Crystal record: Mg2Cd2HgSSe4 (Pm)

Mg2Cd2HgSSe4 was derived from Cd4HgSSe4 (R3m; itself made from CdSe by substitution) by replacing 50% of the Cd by Mg in an ordered pattern.

We optimised the atoms and lattice with plane-wave PBEsol in VASP, keeping the symmetry. We then ran the hybrid HSE06 (VASP) on the result. For comparison we relaxed it with the machine-learned potential PET-OMAD-S.

Computing times, on virtual CPUs of a shared server
Method | k-points | One run
PBEsol (VASP) | 5×3×1 | 5.3 min on 1 CPU
r2SCAN (VASP) | 5×3×1 | 11 min on 2 CPUs
HSE06 (VASP) | 3×2×1 | 3.4 min on 6 CPUs
PET-OMAD-S | n/a | 2.5 s on 1 CPU
One run is the wall time to compute the 20-atom cell from scratch, at fixed geometry with those k-points, plus any analysis of its bands, orbitals and charges, which differs between methods.

Spin-orbit coupling is left out of the properties listed below, though the crystal holds Hg. The formation energy's elemental references include the S8 molecule.

Property | Method and value
Band gap (eV) | PBEsol gives 0.45, HSE06 gives 1.42
Formation energy (eV/atom) | PBEsol gives −0.761, PET-OMAD-S gives −0.768
Volume per atom (Å³) | PBEsol gives 26.79, PET-OMAD-S gives 26.72
Bulk modulus (GPa) | PET-OMAD-S gives 50

In PBEsol the gap is direct in this ordered cell; the valence edge is mainly Se p.

At 0 K, PET-OMAD-S finds no imaginary vibration in a supercell of 40 atoms.

The crystal is monoclinic (Pm). Its primitive cell in fractional coordinates:
a, b, c = 4.249, 7.31, 17.403 Å; α, β, γ = 97.64°, 90°, 90°
S 0.5 0.8555 0.0441
S 0 0.3432 0.0499
Se 0 0.7429 0.2419
Se 0.5 0.2555 0.2416
Se 0 0.1513 0.4525
Se 0.5 0.6504 0.4515
Se 0.5 0.0557 0.6509
Se 0 0.5428 0.6563
Se 0 0.9466 0.8571
Se 0.5 0.4572 0.8536
Mg 0 0.0023 0.0064
Mg 0 0.3968 0.1917
Mg 0 0.199 0.6019
Mg 0 0.6018 0.8051
Cd 0.5 0.5018 0.0064
Cd 0.5 0.9006 0.1911
Cd 0.5 0.6987 0.6041
Cd 0.5 0.1009 0.8039
Hg 0 0.7991 0.3952
Hg 0.5 0.2978 0.3949